Relaxed structures: Rb

In pure Rb, every Rb atom was replaced by K or Cs. Each began in the structure of Rb, and the atoms and the lattice relaxed within its symmetry.

Rb (Im-3m), relaxed in revPBE (GPAW):
{"group": "Im-3m", "cell": {"a": 5.834}, "sites": [["Rb", "2a", 0, 0, 0]]}

Rb (Im-3m), relaxed in r2SCAN+D3(BJ)+SOC (our DFT code):
{"group": "Im-3m", "cell": {"a": 5.683}, "sites": [["Rb", "2a", 0, 0, 0]]}

K (Im-3m), relaxed in PBEsol (VASP):
{"group": "Im-3m", "cell": {"a": 5.21}, "sites": [["K", "2a", 0, 0, 0]]}

K (Im-3m), relaxed in r2SCAN+D3(BJ)+SOC (our DFT code):
{"group": "Im-3m", "cell": {"a": 5.29}, "sites": [["K", "2a", 0, 0, 0]]}

Cs (Im-3m), unstable to distortion according to a learned potential, relaxed in PBEsol (VASP):
{"group": "Im-3m", "cell": {"a": 6.007}, "sites": [["Cs", "2a", 0, 0, 0]]}

Cs (Im-3m), unstable to distortion according to a learned potential, relaxed in revPBE (GPAW):
{"group": "Im-3m", "cell": {"a": 6.37}, "sites": [["Cs", "2a", 0, 0, 0]]}

Cs (Im-3m), unstable to distortion according to a learned potential, relaxed in r2SCAN+D3(BJ)+SOC (our DFT code):
{"group": "Im-3m", "cell": {"a": 6.209}, "sites": [["Cs", "2a", 0, 0, 0]]}

Cs (Im-3m), unstable to distortion according to a learned potential, relaxed in optB88-vdW (SIESTA):
{"group": "Im-3m", "cell": {"a": 5.421}, "sites": [["Cs", "2a", 0, 0, 0]]}
